Crystal record: CoNi3CuAl5 (P4mm)

CoNi3CuAl5 was built from IrNi3CuAl5 (P4mm; itself made from NiAl by substitution) by replacing Ir by Co.

r2SCAN: meta-GGA DFT (VASP), gave the structure
PBEsol: plane-wave DFT (VASP), relaxed for itself
SevenNet-0: machine-learned potential, relaxed for itself
LDA: plane-wave DFT (GPAW), at the r2SCAN geometry

Computing times, on virtual CPUs of a shared Intel Xeon server
Method | k-points | One run
r2SCAN (VASP) | 12×12×3 | not given
r2SCAN (GPAW) | 12×12×3 | 11 min on 8 CPUs
PBEsol (VASP) | 12×12×3 | not given
LDA (GPAW) | 12×12×3 | 7 min on 6 CPUs
revTPSS (VASP) | 12×12×3 | not given
SevenNet-0 | n/a | under 1 s on 1 CPU
One run is the wall time to compute the 10-atom cell from scratch, at fixed geometry with those k-points, plus any analysis of its bands, orbitals and charges, which differs between methods.

r2SCAN tends to overstate a metal's moments. The density of states is a broadened average over interpolated bands, and can be 20% or more from the value at the Fermi level itself. The spins were started parallel, and another order may lie lower.

The crystal is tetragonal (P4mm). Its primitive cell in JSON:
{"lattice_angstrom": [[2.8813, 0.0, 0.0], [0.0, 2.8813, 0.0], [0.0, 0.0, 14.3212]], "species": ["Al", "Al", "Al", "Al", "Al", "Ni", "Ni", "Ni", "Cu", "Co"], "fractional": [[0.5, 0.5, 0.1094], [0.5, 0.5, 0.3008], [0.5, 0.5, 0.4995], [0.5, 0.5, 0.6966], [0.5, 0.5, 0.8936], [0.0, 0.0, 0.4013], [0.0, 0.0, 0.5973], [0.0, 0.0, 0.7958], [0.0, 0.0, 0.002], [0.0, 0.0, 0.2037]]}

Property | r2SCAN | PBEsol | SevenNet-0 | LDA
Formation energy (eV/atom) | −0.587 | −0.583 | −0.583 | n/a
Spin moment per atom (μB) | 0.08 | 0.03 | n/a | 0.03
Volume per atom (Å³) | 11.89 | 11.87 | 12.26 | n/a
Bulk modulus (GPa) | n/a | n/a | 147 | n/a
Density of states at E_F (states/eV per atom) | 0.33 | 0.40 | n/a | 0.42

It has no band gap in r2SCAN.

At 0 K, SevenNet-0 finds no imaginary vibration in a supercell of 40 atoms.